Relaxed structures: SrLa3Au4

One point defect at a time was put into SrLa3Au4: La vacancy (site 1 of 3); Sr-on-La antisite (site 2 of 3). The perfect cell has 32 atoms. Its lattice was held, and the atoms relaxed.

SrLa3Au4 (P4/mmm), relaxed in r2SCAN:
{"group": "P4/mmm", "cell": {"a": 5.361, "c": 7.51}, "sites": [["Au", "4i", 0, 0.5, 0.261], ["La", "1b", 0, 0, 0.5], ["La", "1c", 0.5, 0.5, 0], ["La", "1d", 0.5, 0.5, 0.5], ["Sr", "1a", 0, 0, 0]]}

SrLa3Au4 (P4/mmm), relaxed in PBEsol:
{"group": "P4/mmm", "cell": {"a": 5.288, "c": 7.413}, "sites": [["Au", "4i", 0, 0.5, 0.2613], ["La", "1b", 0, 0, 0.5], ["La", "1c", 0.5, 0.5, 0], ["La", "1d", 0.5, 0.5, 0.5], ["Sr", "1a", 0, 0, 0]]}

A neutral La vacancy (site 1 of 3) in SrLa3Au4 (P4/mmm), 32-atom cell, relaxed in r2SCAN:
{"group": "I4/mmm", "cell": {"a": 10.723, "c": 15.02}, "sites": [["Au", "16n", 0, 0.2467, 0.1157], ["Au", "16n", 0, 0.2674, 0.3708], ["La", "2a", 0, 0, 0], ["La", "4c", 0, 0.5, 0], ["La", "8f", 0.25, 0.25, 0.25], ["La", "8h", 0.2325, 0.2325, 0.5], ["Sr", "4d", 0, 0.5, 0.25], ["Sr", "4e", 0, 0, 0.27]]}

A neutral La vacancy (site 1 of 3) in SrLa3Au4 (P4/mmm), 32-atom cell, relaxed in PBEsol:
{"group": "I4/mmm", "cell": {"a": 10.577, "c": 14.825}, "sites": [["Au", "16n", 0, 0.2467, 0.115], ["Au", "16n", 0, 0.2669, 0.371], ["La", "2a", 0, 0, 0], ["La", "4c", 0, 0.5, 0], ["La", "8f", 0.25, 0.25, 0.25], ["La", "8h", 0.2329, 0.2329, 0.5], ["Sr", "4d", 0, 0.5, 0.25], ["Sr", "4e", 0, 0, 0.2684]]}

A neutral Sr-on-La antisite (site 2 of 3) in SrLa3Au4 (P4/mmm), 32-atom cell, relaxed in r2SCAN:
{"group": "I4/mmm", "cell": {"a": 10.723, "c": 15.02}, "sites": [["Au", "16n", 0, 0.2482, 0.3702], ["Au", "16n", 0, 0.2569, 0.1339], ["La", "2b", 0, 0, 0.5], ["La", "4c", 0, 0.5, 0], ["La", "4d", 0, 0.5, 0.25], ["La", "4e", 0, 0, 0.2482], ["La", "8f", 0.25, 0.25, 0.25], ["Sr", "2a", 0, 0, 0], ["Sr", "8h", 0.2478, 0.2478, 0]]}

A neutral Sr-on-La antisite (site 2 of 3) in SrLa3Au4 (P4/mmm), 32-atom cell, relaxed in PBEsol:
{"group": "I4/mmm", "cell": {"a": 10.577, "c": 14.825}, "sites": [["Au", "16n", 0, 0.248, 0.3701], ["Au", "16n", 0, 0.257, 0.1342], ["La", "2b", 0, 0, 0.5], ["La", "4c", 0, 0.5, 0], ["La", "4d", 0, 0.5, 0.25], ["La", "4e", 0, 0, 0.248], ["La", "8f", 0.25, 0.25, 0.25], ["Sr", "2a", 0, 0, 0], ["Sr", "8h", 0.2477, 0.2477, 0]]}
